Computed properties of BaCaSb4 (Pm)

The starting structure is that of CaSb2 (P2_1/m), with half of the Ca replaced by Ba in one ordered arrangement.

Method
Structure relaxed by PBEsol in the program VASP. Relaxed separately: the machine-learned potential PET-OMAD-S.

Computing times, on virtual CPUs of a shared server
Method | k-points | One run
PBEsol (VASP) | 9×9×5 | 5 min on 1 CPU
PET-OMAD-S | n/a | under 1 s on 1 CPU
One run is the wall time to compute the 6-atom cell from scratch, at fixed geometry with those k-points, plus any analysis of its bands, orbitals and charges, which differs between methods.

The density of states is a broadened average over interpolated bands, and can be 20% or more from the value at the Fermi level itself.

Structure
{"space_group": "Pm (No. 6)", "abc_angstrom": [4.745, 4.318, 9.265], "angles": [90, 103.07, 90], "sites": [["Ca", "1a", 0.5877, 0, 0.7042], ["Sb", "1a", 0.196, 0, 0.9601], ["Sb", "1b", 0.7799, 0.5, 0.9896], ["Sb", "1a", 0.9695, 0, 0.4223], ["Sb", "1b", 0.0607, 0.5, 0.6425], ["Ba", "1b", 0.4061, 0.5, 0.2813]]}

Properties
Property | Method and value
Formation energy (eV/atom) | PBEsol gives −0.683, PET-OMAD-S gives −0.698
Volume per atom (Å³) | PBEsol gives 30.82, PET-OMAD-S gives 30.77
Bulk modulus (GPa) | PET-OMAD-S gives 36
Density of states at E_F (states/eV per atom) | PBEsol gives 0.27

It has no band gap in PBEsol, and the states at the Fermi level are mainly Sb p.

Stability
At 0 K, PET-OMAD-S finds no imaginary vibration in a supercell of 48 atoms.